Relaxed structures: MoSeTe

Biaxial strain was applied to MoSeTe in the (0001) plane. Positive strain is tensile. Indices refer to the conventional cell of the ordered crystal (P-3m1). The atoms and the rest of the lattice relaxed, so that the only stress is the imposed one.

MoSeTe (P-3m1), +1% biaxial strain in the (0001) plane, relaxed in PBE+D3(BJ) (VASP):
{"group": "P-3m1", "cell": {"a": 3.42, "c": 13.169}, "sites": [["Mo", "2d", "1/3", "2/3", 0.2644], ["Se", "2d", "1/3", "2/3", 0.6132], ["Te", "2d", "1/3", "2/3", 0.8769]]}

MoSeTe (P-3m1), +2% biaxial strain in the (0001) plane, relaxed in PBE+D3(BJ) (VASP):
{"group": "P-3m1", "cell": {"a": 3.454, "c": 13.112}, "sites": [["Mo", "2d", "1/3", "2/3", 0.2644], ["Se", "2d", "1/3", "2/3", 0.6136], ["Te", "2d", "1/3", "2/3", 0.8765]]}

MoSeTe (P-3m1), +3% biaxial strain in the (0001) plane, relaxed in PBE+D3(BJ) (VASP):
{"group": "P-3m1", "cell": {"a": 3.488, "c": 13.058}, "sites": [["Mo", "2d", "1/3", "2/3", 0.2643], ["Se", "2d", "1/3", "2/3", 0.6139], ["Te", "2d", "1/3", "2/3", 0.8761]]}

MoSeTe (P-3m1), +3% biaxial strain in the (0001) plane, other dimensions held, relaxed in PBE+D3(BJ) (VASP):
{"group": "P-3m1", "cell": {"a": 3.488, "c": 13.225}, "sites": [["Mo", "2d", "1/3", "2/3", 0.2641], ["Se", "2d", "1/3", "2/3", 0.6155], ["Te", "2d", "1/3", "2/3", 0.8748]]}
